Monoclinic K4Pt2Te3Se from first principles

This crystal was modelled from K2PtTe2 (Immm) by replacing 25% of the Te by Se in an ordered pattern.

How was it computed?
Structure relaxed by HSE06 in the program VASP. Also run on that structure: MS2 (GPAW). Relaxed separately: r2SCAN (VASP) and the machine-learned potential PET-OMAD-S.

Computing times, on virtual CPUs of a shared Intel Xeon server
Method | k-points | One run
HSE06 (VASP) | 3×3×3 | not given
r2SCAN (VASP) | 4×4×4 | not given
MS2 (GPAW) | 4×4×4 | 4.5 min on 6 CPUs
MS-PBEl (VASP) | 4×4×4 | not given
PBE0 (VASP) | 2×2×2 | not given
PET-OMAD-S | n/a | under 1 s on 1 CPU
One run is the wall time to compute the 10-atom cell from scratch, at fixed geometry with those k-points, plus any analysis of its bands, orbitals and charges, which differs between methods. Semilocal runs correct the energies, forces and stresses of HSE06 (VASP) for a coarse k-mesh, and a single run's time leaves them out.

Spin-orbit coupling is left out of the properties listed below, though the crystal holds Pt and Te. The HSE06 k-mesh is coarse, which can put its gap about 0.05 eV off.

What does the calculation predict?
Property | Method and value
Band gap (eV) | HSE06 gives 1.69, r2SCAN gives 1.02, MS2 gives 1.04
Formation energy (eV/atom) | HSE06 gives −0.984, r2SCAN gives −0.981, PET-OMAD-S gives −0.778
Volume per atom (Å³) | HSE06 gives 31.67, r2SCAN gives 31.35, PET-OMAD-S gives 30.54
Bulk modulus (GPa) | PET-OMAD-S gives 24
Harmonic-mean hole mass (m_e) | r2SCAN gives 1.42

In HSE06 the gap is indirect. PBE0 typically makes a semiconductor's gap 0.5 eV too wide. The hybrid PBE0 in the program VASP disagrees on the band gap, giving 2.35 eV.

What is known of its stability?
At 0 K, PET-OMAD-S finds no imaginary vibration in a supercell of 80 atoms. Its HSE06 energy of mixing from K2PtTe2 and K2PtSe2 in the Immm structure is +10 meV/atom.

Where are the atoms?
Monoclinic, Cm (No. 8), with a = 8.798 Å, b = 10.272 Å, c = 7.856 Å, β = 116.9°
K 4b (0.500, 0.2072, 0.003), 4b (0.493, 0.2001, 0.490)
Se 2a (0.211, 0, 0.107)
Te 2a (0.226, 0, 0.616), 2a (0.788, 0, 0.394), 2a (0.778, 0, 0.889)
Pt 2a (0.006, 0, 0.250), 2a (0.006, 0, 0.758)